Relaxed structures: Ta2NbIr

In Ta2NbIr, every Ta atom was replaced by Ti, Mo or W. Each began in the structure of Ta2NbIr, and the atoms and the lattice relaxed within its symmetry.

Ti2NbIr (P42/mmc), relaxed in PBEsol:
{"group": "P4_2/mmc", "cell": {"a": 5.003, "c": 5.024}, "sites": [["Ir", "2c", 0, 0.5, 0], ["Nb", "2f", 0.5, 0.5, 0.25], ["Ti", "4j", 0, 0.2497, 0.5]]}

Ti2NbIr (P42/mmc), relaxed in r2SCAN+SOC:
{"group": "P4_2/mmc", "cell": {"a": 5.059, "c": 5.028}, "sites": [["Ir", "2c", 0, 0.5, 0], ["Nb", "2f", 0.5, 0.5, 0.25], ["Ti", "4j", 0, 0.2495, 0.5]]}

Mo2NbIr (P42/mmc), relaxed in PBEsol:
{"group": "P4_2/mmc", "cell": {"a": 4.99, "c": 5.004}, "sites": [["Ir", "2c", 0, 0.5, 0], ["Mo", "4j", 0, 0.2497, 0.5], ["Nb", "2f", 0.5, 0.5, 0.25]]}

Mo2NbIr (P42/mmc), relaxed in r2SCAN+SOC:
{"group": "P4_2/mmc", "cell": {"a": 5.021, "c": 5.036}, "sites": [["Ir", "2c", 0, 0.5, 0], ["Mo", "4j", 0, 0.2495, 0.5], ["Nb", "2f", 0.5, 0.5, 0.25]]}

W2NbIr (P42/mmc), relaxed in PBEsol:
{"group": "P4_2/mmc", "cell": {"a": 5.028, "c": 4.977}, "sites": [["Ir", "2c", 0, 0.5, 0], ["Nb", "2f", 0.5, 0.5, 0.25], ["W", "4j", 0, 0.2495, 0.5]]}

W2NbIr (P42/mmc), relaxed in r2SCAN+SOC:
{"group": "P4_2/mmc", "cell": {"a": 5.056, "c": 5.001}, "sites": [["Ir", "2c", 0, 0.5, 0], ["Nb", "2f", 0.5, 0.5, 0.25], ["W", "4j", 0, 0.2493, 0.5]]}

W2NbIr (P42/mmc), held on the lattice of Ta2NbIr, relaxed in r2SCAN:
{"group": "P4_2/mmc", "cell": {"a": 5.16, "c": 5.11}, "sites": [["Ir", "2c", 0, 0.5, 0], ["Nb", "2f", 0.5, 0.5, 0.25], ["W", "4j", 0, 0.2491, 0.5]]}

W2NbIr (P42/mmc), held on the lattice of Ta2NbIr, relaxed in PBEsol:
{"group": "P4_2/mmc", "cell": {"a": 5.13, "c": 5.081}, "sites": [["Ir", "2c", 0, 0.5, 0], ["Nb", "2f", 0.5, 0.5, 0.25], ["W", "4j", 0, 0.2494, 0.5]]}

W2NbIr (P42/mmc), held on the lattice of Ta2NbIr, relaxed in r2SCAN+SOC:
{"group": "P4_2/mmc", "cell": {"a": 5.162, "c": 5.103}, "sites": [["Ir", "2c", 0, 0.5, 0], ["Nb", "2f", 0.5, 0.5, 0.25], ["W", "4j", 0, 0.2492, 0.5]]}
